Relaxed structures: Si

A uniaxial stress strained pure Si along [001]. Positive strain is tensile. The atoms and the rest of the lattice relaxed, so that the only stress is the imposed one.

Si (I4/mmm), relaxed in WC (SIESTA):
{"group": "I4/mmm", "cell": {"a": 6.679, "c": 3.86}, "sites": [["Si", "8h", 0.1787, 0.1787, 0]]}

Si (I4/mmm), -0.75% uniaxial strain along [001], relaxed in r2SCAN (VASP):
{"group": "I4/mmm", "cell": {"a": 6.66, "c": 3.813}, "sites": [["Si", "8h", 0.1785, 0.1785, 0]]}

Si (I4/mmm), -0.75% uniaxial strain along [001], relaxed in PBEsol (Quantum ESPRESSO):
{"group": "I4/mmm", "cell": {"a": 6.654, "c": 3.808}, "sites": [["Si", "8h", 0.1784, 0.1784, 0]]}

Si (I4/mmm), -0.75% uniaxial strain along [001], relaxed in LDA (GPAW):
{"group": "I4/mmm", "cell": {"a": 6.622, "c": 3.79}, "sites": [["Si", "8h", 0.1784, 0.1784, 0]]}

Si (I4/mmm), -0.75% uniaxial strain along [001], relaxed in WC (SIESTA):
{"group": "I4/mmm", "cell": {"a": 6.69, "c": 3.831}, "sites": [["Si", "8h", 0.1783, 0.1783, 0]]}

Si (I4/mmm), +0.75% uniaxial strain along [001], relaxed in r2SCAN (VASP):
{"group": "I4/mmm", "cell": {"a": 6.639, "c": 3.87}, "sites": [["Si", "8h", 0.1791, 0.1791, 0]]}

Si (I4/mmm), +0.75% uniaxial strain along [001], relaxed in PBEsol (Quantum ESPRESSO):
{"group": "I4/mmm", "cell": {"a": 6.631, "c": 3.865}, "sites": [["Si", "8h", 0.1791, 0.1791, 0]]}

Si (I4/mmm), +0.75% uniaxial strain along [001], relaxed in LDA (GPAW):
{"group": "I4/mmm", "cell": {"a": 6.598, "c": 3.847}, "sites": [["Si", "8h", 0.1792, 0.1792, 0]]}

Si (I4/mmm), +0.75% uniaxial strain along [001], relaxed in WC (SIESTA):
{"group": "I4/mmm", "cell": {"a": 6.667, "c": 3.889}, "sites": [["Si", "8h", 0.1791, 0.1791, 0]]}

Si (I4/mmm), +1.5% uniaxial strain along [001], relaxed in r2SCAN (VASP):
{"group": "I4/mmm", "cell": {"a": 6.628, "c": 3.899}, "sites": [["Si", "8h", 0.1794, 0.1794, 0]]}

Si (I4/mmm), +1.5% uniaxial strain along [001], relaxed in PBEsol (Quantum ESPRESSO):
{"group": "I4/mmm", "cell": {"a": 6.62, "c": 3.894}, "sites": [["Si", "8h", 0.1794, 0.1794, 0]]}

Si (I4/mmm), +1.5% uniaxial strain along [001], relaxed in LDA (GPAW):
{"group": "I4/mmm", "cell": {"a": 6.587, "c": 3.876}, "sites": [["Si", "8h", 0.1795, 0.1795, 0]]}

Si (I4/mmm), +1.5% uniaxial strain along [001], relaxed in WC (SIESTA):
{"group": "I4/mmm", "cell": {"a": 6.655, "c": 3.918}, "sites": [["Si", "8h", 0.1794, 0.1794, 0]]}

Si (I4/mmm), +1.5% uniaxial strain along [001], other dimensions held, relaxed in r2SCAN (VASP):
{"group": "I4/mmm", "cell": {"a": 6.649, "c": 3.899}, "sites": [["Si", "8h", 0.1793, 0.1793, 0]]}

Si (I4/mmm), +1.5% uniaxial strain along [001], other dimensions held, relaxed in PBEsol (Quantum ESPRESSO):
{"group": "I4/mmm", "cell": {"a": 6.643, "c": 3.894}, "sites": [["Si", "8h", 0.1793, 0.1793, 0]]}

Si (I4/mmm), +1.5% uniaxial strain along [001], other dimensions held, relaxed in LDA (GPAW):
{"group": "I4/mmm", "cell": {"a": 6.61, "c": 3.876}, "sites": [["Si", "8h", 0.1793, 0.1793, 0]]}

Si (I4/mmm), +1.5% uniaxial strain along [001], other dimensions held, relaxed in WC (SIESTA):
{"group": "I4/mmm", "cell": {"a": 6.679, "c": 3.918}, "sites": [["Si", "8h", 0.1792, 0.1792, 0]]}
